Relaxed structures: HfTaNb2N4

Films of HfTaNb2N4 with (11-20) faces were cut to different thicknesses. Each has the bulk's composition, and bare surfaces. The in-plane lattice was held at the bulk's, and all atoms relaxed.

HfTaNb2N4 (P3m1), relaxed in PBE:
{"group": "P3m1", "cell": {"a": 3.015, "c": 11.144}, "sites": [["Hf", "1b", "1/3", "2/3", 0.7504], ["N", "1c", "2/3", "1/3", 0.1256], ["N", "1c", "2/3", "1/3", 0.3755], ["N", "1c", "2/3", "1/3", 0.6199], ["N", "1c", "2/3", "1/3", 0.8792], ["Nb", "1a", 0, 0, 0.0002], ["Nb", "1b", "1/3", "2/3", 0.2494], ["Ta", "1a", 0, 0, 0.4998]]}

The (11-20) surface of HfTaNb2N4 (P3m1), 4.5 Å film, relaxed in PBE:
24
Lattice="11.144 0 0 0 5.2221 0 0 0 16.0135" pbc="T T F"
Hf 2.785 0.594 6.518
N 9.722 4.358 6.486
Ta 5.634 2.906 6.624
N 1.35 4.347 6.56
N 4.24 4.333 6.554
N 6.968 4.346 6.563
Nb 8.369 0.594 6.672
Nb 11.066 2.912 6.667
Ta 5.584 0.136 8.007
Nb 11.14 0.132 8.007
N 1.443 1.66 8.007
N 4.202 1.718 8.007
N 9.747 1.729 8.007
N 6.905 1.795 8.007
Nb 8.378 3.333 8.007
Hf 2.776 3.38 8.007
Nb 8.369 0.594 9.342
Nb 11.066 2.912 9.347
Ta 5.634 2.906 9.389
Hf 2.785 0.594 9.495
N 1.35 4.347 9.453
N 4.24 4.333 9.46
N 6.968 4.346 9.451
N 9.722 4.358 9.527

The (11-20) surface of HfTaNb2N4 (P3m1), 6.0 Å film, relaxed in PBE:
32
Lattice="11.144 0 0 0 5.2221 0 0 0 17.5202" pbc="T T F"
Hf 2.768 0.61 6.466
N 1.341 4.357 6.541
N 4.234 4.354 6.546
Ta 5.595 2.893 6.641
Nb 11.109 2.873 6.63
N 6.971 4.334 6.596
N 9.74 4.336 6.57
Nb 8.378 0.604 6.655
N 1.369 1.723 7.912
N 4.23 1.752 7.917
Ta 5.585 0.102 7.977
Nb 11.132 0.091 7.976
N 9.739 1.724 7.978
N 6.957 1.752 7.977
Hf 2.774 3.421 7.975
Nb 8.371 3.37 7.989
Hf 2.774 0.81 9.545
Nb 8.371 0.759 9.531
Ta 5.585 2.713 9.543
Nb 11.132 2.702 9.544
N 9.739 4.335 9.542
N 6.957 4.363 9.543
N 1.369 4.334 9.608
N 4.23 4.363 9.603
Ta 5.595 0.282 10.88
Nb 11.109 0.262 10.89
N 6.971 1.723 10.925
Nb 8.378 3.215 10.866
N 1.341 1.746 10.979
N 4.234 1.743 10.974
N 9.74 1.725 10.95
Hf 2.768 3.221 11.054

The (11-20) surface of HfTaNb2N4 (P3m1), 7.5 Å film, relaxed in PBE:
40
Lattice="11.144 0 0 0 5.2221 0 0 0 19.027" pbc="T T F"
Hf 2.761 0.591 6.446
N 1.324 4.343 6.518
N 4.252 4.346 6.535
Ta 5.64 2.888 6.623
Nb 11.046 2.851 6.611
N 6.98 4.353 6.598
N 9.735 4.355 6.562
Nb 8.391 0.64 6.655
N 1.364 1.715 7.903
N 4.23 1.744 7.901
Hf 2.768 3.419 7.934
Ta 5.58 0.086 7.999
Nb 11.139 0.063 7.986
N 9.752 1.736 8.027
N 6.954 1.767 8.022
Nb 8.377 3.409 8.006
Hf 2.785 0.812 9.513
Nb 8.364 0.851 9.513
Nb 0.008 2.616 9.513
Ta 5.566 2.661 9.513
N 1.366 4.334 9.513
N 9.749 4.333 9.513
N 4.235 4.368 9.513
N 6.939 4.374 9.513
Ta 5.58 0.086 11.028
Nb 11.139 0.063 11.041
N 9.752 1.736 11
N 6.954 1.767 11.005
Nb 8.377 3.409 11.021
N 1.364 1.715 11.124
N 4.23 1.744 11.126
Hf 2.768 3.419 11.093
Nb 8.391 0.64 12.372
Ta 5.64 2.888 12.404
Nb 11.046 2.851 12.416
N 6.98 4.353 12.429
N 1.324 4.343 12.509
N 4.252 4.346 12.492
N 9.735 4.355 12.465
Hf 2.761 0.591 12.581
